Orthorhombic NbSb2O7F from first principles

NbSb2O7F was modelled from Ta3O7F (Cmmm) by replacing Ta by Sb, then replacing 33.3% of the Sb by Nb in an ordered pattern.

How was it computed?
We optimised the atoms and lattice with plane-wave PBE in VASP, keeping the symmetry. We then ran r2SCAN (VASP) on the result. For comparison we relaxed it with the machine-learned potential SevenNet-0.

Computing times, on virtual CPUs of a shared server
Method | k-points | One run
PBE (VASP) | 6×6×8 | 2.9 min on 4 CPUs
r2SCAN (VASP) | 6×6×8 | 7.3 min on 6 CPUs
SevenNet-0 | n/a | under 1 s on 1 CPU
One run is the wall time to compute the 11-atom cell from scratch, at fixed geometry with those k-points, plus any analysis of its bands, orbitals and charges, which differs between methods.

A machine-learned potential finds that this structure, once disturbed, distorts and gains at least 68 meV per atom. The density of states is a broadened average over interpolated bands, and can be 20% or more from the value at the Fermi level itself. The orbitals' densities at the program's own Fermi level add up to more than the PBE density of states. Two such values in three are over 10% too low, and some by half.

What does the calculation predict?
Band gap (eV): PBE gives 0.00, r2SCAN gives 0.46
Formation energy (eV/atom): PBE gives −1.724, SevenNet-0 gives −1.740
Volume per atom (Å³): PBE gives 12.46, SevenNet-0 gives 12.62
Bulk modulus (GPa): SevenNet-0 gives 191
Density of states within 0.4 eV of E_F (states/eV per atom): PBE gives 0.05

It has no band gap in PBE, and the states at the Fermi level are mainly O p, Nb d and Sb s.

What is known of its stability?
At 0 K, SevenNet-0 finds it unstable, with imaginary vibration at the zone centre (down to 179i cm⁻¹).

Where are the atoms?
The crystal is orthorhombic (Cmmm). Its primitive cell in POSCAR format:
NbSb2O7F
1.0
0 -3.2146 -5.5502
0 -3.2146 5.5502
-3.8403 0 0
O F Nb Sb
7 1 1 2
Direct
0.3364 0.0449 0
0.0449 0.3364 0
0 0 0.5
0.6812 0.3188 0.5
0.3188 0.6812 0.5
0.6636 0.9551 0
0.9551 0.6636 0
0.5 0.5 0
0 0 0
0.6966 0.3034 0
0.3034 0.6966 0